Crystal record: MoRh5 (P-62m)

This crystal was modelled from MoPd5 (P-62m) by replacing Pd by Rh.

Method
We optimised the atoms and lattice with plane-wave r2SCAN, keeping the symmetry. For comparison we relaxed it with the hybrid HSE06.

Computing times, on virtual CPUs of a shared AMD EPYC server
Method | k-points | One run
r2SCAN | 9×9×8 | 56 s on 1 CPU
r2SCAN+SOC | 9×9×8 | 2 min on 1 CPU
HSE06 | 7×7×7 | 59 s on 4 CPUs
One run is the wall time to compute the 6-atom cell from scratch, at fixed geometry with those k-points, plus any analysis of its bands, orbitals and charges, which differs between methods.

The plasma energy is the unscreened one, from the bands' slopes on the Fermi surface, which was sampled on a fine grid of its own, and not on the k-mesh. It is not the plasmon's energy, which is shifted by transitions between bands. Among metals that have been measured, Drude fits to optical data mostly come within 10% of such values for simple and noble metals. They are up to about 40% lower for transition metals and their compounds, and lower still for strongly correlated ones. The mean over directions is a root mean square. The resistivity is only the part that phonons cause in a perfect, ordered crystal, by the Boltzmann equation with harmonic phonons and no thermal expansion. In tests, half of 74 compounds measured 1.1 to 2 times r2SCAN's value, or 1.2 to 2.1 times PBEsol's, in part from their defects. A quarter measured more, carbides often several times as much, and a few about a third less than was computed. The mean over directions is the inverse of the mean conductivity, and is near a polycrystal's value. HSE06 tends to make a metal's bands too wide and its moments too large, so a GGA is often nearer to measurement.

Structure
The crystal is hexagonal (P-62m). Its primitive cell in JSON:
{"lattice_angstrom": [[4.7173, 0.0, 0.0], [-2.3586, 4.0853, 0.0], [0.0, 0.0, 4.3347]], "species": ["Mo", "Rh", "Rh", "Rh", "Rh", "Rh"], "fractional": [[0.0, 0.0, 0.0], [0.3333, 0.6667, 0.0], [0.6667, 0.3333, 0.0], [0.3362, 0.0, 0.5], [0.6638, 0.6638, 0.5], [0.0, 0.3362, 0.5]]}

Properties
Property | r2SCAN | HSE06
Formation energy (eV/atom) | −0.170 | −0.200
Volume per atom (Å³) | 13.92 | 13.66
Resistivity from phonons at 300 K (mean over directions), in μΩ cm | 17.0 | n/a
Drude plasma energy (mean over directions), in eV | 5.29 | n/a

It has no band gap in r2SCAN, and the states at the Fermi level are mainly Rh d. It has none in HSE06 either.

Stability
At 0 K, r2SCAN finds no imaginary vibration in a supercell of 162 atoms.